Relaxed structures: PdPb2

In PdPb2, one Pb atom in 16 was replaced by Ga or Sn. All runs used one cell of 24 atoms, in which the atoms and the lattice relaxed.

PdPb2 (I4/mcm), relaxed in r2SCAN (VASP):
{"group": "I4/mcm", "cell": {"a": 6.913, "c": 5.897}, "sites": [["Pb", "8h", 0.1636, 0.3364, 0], ["Pd", "4a", 0, 0, 0.25]]}

Ga substituting for Pb in PdPb2 (I4/mcm), 1 in 16, relaxed in PBE (VASP):
{"group": "Imm2", "cell": {"a": 9.833, "b": 11.854, "c": 9.884}, "sites": [["Ga", "2a", 0, 0, 0.8177], ["Pb", "2a", 0, 0, 0.1401], ["Pb", "2b", 0, 0.5, 0.1711], ["Pb", "2b", 0, 0.5, 0.8387], ["Pb", "4c", 0.1615, 0, 0.4967], ["Pb", "4c", 0.1667, 0.5, 0.5009], ["Pb", "4d", 0, 0.2508, 0.3325], ["Pb", "4d", 0, 0.2529, 0.6611], ["Pb", "8e", 0.164, 0.2554, 0.004], ["Pd", "8e", 0.2267, 0.1203, 0.7593], ["Pd", "8e", 0.2469, 0.1262, 0.2491]]}

Ga substituting for Pb in PdPb2 (I4/mcm), 1 in 16, relaxed in r2SCAN (VASP):
{"group": "Imm2", "cell": {"a": 9.71, "b": 11.753, "c": 9.733}, "sites": [["Ga", "2a", 0, 0, 0.8226], ["Pb", "2a", 0, 0, 0.1405], ["Pb", "2b", 0, 0.5, 0.1714], ["Pb", "2b", 0, 0.5, 0.8378], ["Pb", "4c", 0.1612, 0, 0.4969], ["Pb", "4c", 0.1673, 0.5, 0.5003], ["Pb", "4d", 0, 0.2511, 0.3324], ["Pb", "4d", 0, 0.2533, 0.6613], ["Pb", "8e", 0.164, 0.2561, 0.0035], ["Pd", "8e", 0.2241, 0.1203, 0.76], ["Pd", "8e", 0.2455, 0.1264, 0.248]]}

Sn substituting for Pb in PdPb2 (I4/mcm), 1 in 16, relaxed in PBE (VASP):
{"group": "Imm2", "cell": {"a": 9.857, "b": 11.871, "c": 9.939}, "sites": [["Pb", "2a", 0, 0, 0.1551], ["Pb", "2b", 0, 0.5, 0.1655], ["Pb", "2b", 0, 0.5, 0.8373], ["Pb", "4c", 0.1626, 0, 0.4983], ["Pb", "4c", 0.1647, 0.5, 0.5003], ["Pb", "4d", 0, 0.2516, 0.6614], ["Pb", "4d", 0, 0.2518, 0.3341], ["Pb", "8e", 0.1639, 0.253, 0.0017], ["Pd", "8e", 0.2378, 0.1225, 0.7546], ["Pd", "8e", 0.2484, 0.1257, 0.2486], ["Sn", "2a", 0, 0, 0.8343]]}

Sn substituting for Pb in PdPb2 (I4/mcm), 1 in 16, relaxed in r2SCAN (VASP):
{"group": "Imm2", "cell": {"a": 9.721, "b": 11.786, "c": 9.79}, "sites": [["Pb", "2a", 0, 0, 0.1553], ["Pb", "2b", 0, 0.5, 0.166], ["Pb", "2b", 0, 0.5, 0.8367], ["Pb", "4c", 0.1627, 0, 0.4984], ["Pb", "4c", 0.1649, 0.5, 0.5002], ["Pb", "4d", 0, 0.2517, 0.6613], ["Pb", "4d", 0, 0.2519, 0.3339], ["Pb", "8e", 0.1638, 0.2538, 0.0017], ["Pd", "8e", 0.2364, 0.1226, 0.7555], ["Pd", "8e", 0.2478, 0.1259, 0.2477], ["Sn", "2a", 0, 0, 0.8351]]}
